Relaxed structures: In3AlAs2Sb2

One point defect at a time was put into In3AlAs2Sb2: Al vacancy; As vacancy (next to 2 Al and 2 In); In-on-Sb antisite (next to 4 In). The perfect cell has 32 atoms. Its lattice was held, and the atoms relaxed.

In3AlAs2Sb2 (Pmm2), relaxed in r2SCAN:
{"group": "Pmm2", "cell": {"a": 4.396, "b": 4.418, "c": 12.438}, "sites": [["Al", "1d", 0.5, 0.5, 0.7324], ["As", "1b", 0, 0.5, 0.6297], ["As", "1c", 0.5, 0, 0.3878], ["In", "1a", 0, 0, 0.5084], ["In", "1a", 0, 0, 0.992], ["In", "1d", 0.5, 0.5, 0.2678], ["Sb", "1b", 0, 0.5, 0.1292], ["Sb", "1c", 0.5, 0, 0.8527]]}

A neutral Al vacancy in In3AlAs2Sb2 (Pmm2), 32-atom cell, relaxed in r2SCAN:
{"group": "Fmm2", "cell": {"a": 8.836, "b": 17.582, "c": 24.875}, "sites": [["Al", "4a", 0, 0, 0.2416], ["Al", "8c", 0, 0.2458, 0.2395], ["As", "8b", 0.25, 0.25, 0.0693], ["As", "8c", 0, 0.1222, 0.1887], ["As", "8c", 0, 0.1279, 0.6959], ["As", "8d", 0.2471, 0, 0.5711], ["In", "4a", 0, 0, 0.0123], ["In", "4a", 0, 0, 0.5102], ["In", "8c", 0, 0.2491, 0.5093], ["In", "16e", 0.2416, 0.1256, 0.6324], ["In", "16e", 0.247, 0.1207, 0.8685], ["Sb", "8b", 0.25, 0.25, 0.3013], ["Sb", "8c", 0, 0.1233, 0.4374], ["Sb", "8c", 0, 0.1239, 0.9396], ["Sb", "8d", 0.2297, 0, 0.7934]]}

A neutral Al vacancy in In3AlAs2Sb2 (Pmm2), 32-atom cell, relaxed in PBEsol:
{"group": "Fmm2", "cell": {"a": 8.816, "b": 17.507, "c": 24.769}, "sites": [["Al", "4a", 0, 0, 0.2445], ["Al", "8c", 0, 0.2469, 0.2396], ["As", "8b", 0.25, 0.25, 0.0694], ["As", "8c", 0, 0.1221, 0.1896], ["As", "8c", 0, 0.1242, 0.6979], ["As", "8d", 0.2476, 0, 0.5715], ["In", "4a", 0, 0, 0.0123], ["In", "4a", 0, 0, 0.5107], ["In", "8c", 0, 0.2486, 0.5091], ["In", "16e", 0.2409, 0.1257, 0.6331], ["In", "16e", 0.2466, 0.1181, 0.8677], ["Sb", "8b", 0.25, 0.25, 0.3019], ["Sb", "8c", 0, 0.1224, 0.4364], ["Sb", "8c", 0, 0.1239, 0.9391], ["Sb", "8d", 0.2141, 0, 0.7897]]}

A neutral As vacancy (next to 2 Al and 2 In) in In3AlAs2Sb2 (Pmm2), 32-atom cell, relaxed in r2SCAN:
{"group": "Fmm2", "cell": {"a": 8.836, "b": 17.582, "c": 24.875}, "sites": [["Al", "8c", 0, 0.1172, 0.1113], ["Al", "8c", 0, 0.1535, 0.6219], ["As", "4a", 0, 0, 0.0564], ["As", "8c", 0, 0.2401, 0.0596], ["As", "16e", 0.2439, 0.1194, 0.4455], ["In", "8b", 0.25, 0.25, 0.246], ["In", "8b", 0.25, 0.25, 0.4978], ["In", "8c", 0, 0.1232, 0.8881], ["In", "8c", 0, 0.1254, 0.3826], ["In", "8d", 0.2007, 0, 0.5179], ["In", "8d", 0.2436, 0, 0.7458], ["Sb", "4a", 0, 0, 0.3117], ["Sb", "4a", 0, 0, 0.8165], ["Sb", "8c", 0, 0.2472, 0.8149], ["Sb", "16e", 0.2476, 0.1242, 0.1743]]}

A neutral As vacancy (next to 2 Al and 2 In) in In3AlAs2Sb2 (Pmm2), 32-atom cell, relaxed in PBEsol:
{"group": "Fmm2", "cell": {"a": 8.816, "b": 17.507, "c": 24.769}, "sites": [["Al", "8c", 0, 0.1173, 0.1116], ["Al", "8c", 0, 0.1485, 0.619], ["As", "4a", 0, 0, 0.0556], ["As", "8c", 0, 0.2407, 0.0593], ["As", "16e", 0.2434, 0.1185, 0.4461], ["In", "8b", 0.25, 0.25, 0.2458], ["In", "8b", 0.25, 0.25, 0.4979], ["In", "8c", 0, 0.1224, 0.8886], ["In", "8c", 0, 0.1253, 0.3828], ["In", "8d", 0.1997, 0, 0.5194], ["In", "8d", 0.2443, 0, 0.7458], ["Sb", "4a", 0, 0, 0.3118], ["Sb", "4a", 0, 0, 0.8162], ["Sb", "8c", 0, 0.247, 0.8152], ["Sb", "16e", 0.2481, 0.1241, 0.1741]]}

A neutral In-on-Sb antisite (next to 4 In) in In3AlAs2Sb2 (Pmm2), 32-atom cell, spin-polarized, relaxed in r2SCAN:
{"group": "Fmm2", "cell": {"a": 8.836, "b": 17.582, "c": 24.875}, "sites": [["Al", "8c", 0, 0.1251, 0.6143], ["Al", "8c", 0, 0.1265, 0.1168], ["As", "4a", 0, 0, 0.0673], ["As", "4a", 0, 0, 0.5634], ["As", "8c", 0, 0.2499, 0.5644], ["As", "16e", 0.2452, 0.1252, 0.9449], ["In", "4a", 0, 0, 0.3125], ["In", "8b", 0.25, 0.25, 0.0048], ["In", "8b", 0.25, 0.25, 0.2464], ["In", "8c", 0, 0.1168, 0.3892], ["In", "8c", 0, 0.1268, 0.8822], ["In", "8d", 0.244, 0, 0.2432], ["In", "8d", 0.2451, 0, 0.005], ["Sb", "4a", 0, 0, 0.8122], ["Sb", "8c", 0, 0.2421, 0.3155], ["Sb", "16e", 0.2467, 0.1261, 0.6753]]}

A neutral In-on-Sb antisite (next to 4 In) in In3AlAs2Sb2 (Pmm2), 32-atom cell, spin-polarized, relaxed in PBEsol:
{"group": "Fmm2", "cell": {"a": 8.816, "b": 17.507, "c": 24.769}, "sites": [["Al", "8c", 0, 0.1249, 0.614], ["Al", "8c", 0, 0.1267, 0.117], ["As", "4a", 0, 0, 0.0677], ["As", "4a", 0, 0, 0.563], ["As", "8c", 0, 0.2499, 0.5641], ["As", "16e", 0.2447, 0.1251, 0.9447], ["In", "4a", 0, 0, 0.312], ["In", "8b", 0.25, 0.25, 0.0046], ["In", "8b", 0.25, 0.25, 0.2469], ["In", "8c", 0, 0.1158, 0.3895], ["In", "8c", 0, 0.1271, 0.8819], ["In", "8d", 0.2442, 0, 0.0052], ["In", "8d", 0.2448, 0, 0.2431], ["Sb", "4a", 0, 0, 0.8121], ["Sb", "8c", 0, 0.2411, 0.3157], ["Sb", "16e", 0.2463, 0.1264, 0.6755]]}
